Orthorhombic PdCr2C2 from first principles

The starting structure is that of Cr2IrB2 (Pnnm), with Ir replaced by Pd, and B replaced by C.

VASP relaxed the atoms and the lattice in PBE, with PBE PAW potentials (C, Cr_pv, Pd), a 520 eV cutoff, Gaussian smearing of 0.1 eV and 4×3×10 k-points along the computed cell's own vectors. The spins are collinear and spin–orbit coupling is left out, so no moment has an orbital part. An atom's moment is the part within a sphere round it, so the atoms' moments needn't add up to the cell's. In a test, such moments on V to Ni lay typically 0.2 to 0.4 μB from measured ordered moments. In a test, a search of spin orders like the one below ended with antiparallel spins for three in four known antiferromagnets, and with parallel ones for seven in eight ferromagnets.

Computing times, on virtual CPUs of a shared server
Method | k-points | Work | Runs | Total CPU time
PBE (VASP) | 4×3×10 | 1 cell of 20 atoms, relaxed | 10 | 5.5 h
A total includes any relaxation, mostly from another method's geometry, and further runs for band edges, spin states, other properties or references, whose cells and meshes can differ.

The atoms moved far, or the cell changed much in shape, as it relaxed. So its bonds may not be those of the starting structure. The PBE formation energy is against the pure elements, each relaxed by the same method, and has no fitted corrections. In a test on known compounds, such values lay typically 0.05 eV per atom from measured enthalpies, and over 0.18 in one case of ten.

The crystal is orthorhombic (Immm). Its 20-atom cell in fractional coordinates:
a, b, c = 7.543, 9.904, 2.749 Å; α, β, γ = 90°, 90°, 90°
C 0.2525 0.5 0.5
C 0.7475 0.5 0.5
C 0.2475 0 0
C 0.7525 0 0
C 0 0.3174 0.5
C 0 0.6826 0.5
C 0.5 0.8174 0
C 0.5 0.1826 0
Cr 0.6772 0.1371 0.5
Cr 0.3228 0.8629 0.5
Cr 0.8228 0.6371 0
Cr 0.1772 0.3629 0
Cr 0.6772 0.8629 0.5
Cr 0.3228 0.1371 0.5
Cr 0.8228 0.3629 0
Cr 0.1772 0.6371 0
Pd 0.5 0.3675 0.5
Pd 0.5 0.6325 0.5
Pd 0 0.8675 0
Pd 0 0.1325 0

Spin moments in μB, in the same order of atoms:
PBE: 0.00 0.00 0.00 0.00 0.00 0.00 0.00 0.00 0.83 0.83 0.83 0.83 −0.83 −0.83 −0.83 −0.83 0.00 0.00 0.00 0.00

Property | Method and value
Net spin moment of the 20-atom cell | PBE gives 0.00 μB
Formation energy | PBE gives 0.287 eV/atom
Volume | PBE gives 10.27 Å³ per atom

In PBE the state given has antiparallel spins that cancel, and no gap or one of under 0.1 eV. Its spins started with sizes of 3 μB on Cr. The crystal was first relaxed from a start with parallel spins, and two other patterns of signs were then tried at that geometry. The lower lay 7 meV per atom of Cr below the first state, so it was relaxed in its turn and is the one given. The first had no atom with a moment of 0.1 μB or more, with a net moment of 0.00 μB for this cell. So small a difference leaves the true order open. The relaxation kept the symmetry of the atoms and their starting spins. Any distortions of under 0.02 Å were then averaged out. The crystal started in the space group Pnnm and ended in Immm. That change may belong to this one state at 0 K, and need not be seen in a sample.

As the formation energy is positive, the crystal is unstable against its elements in this method.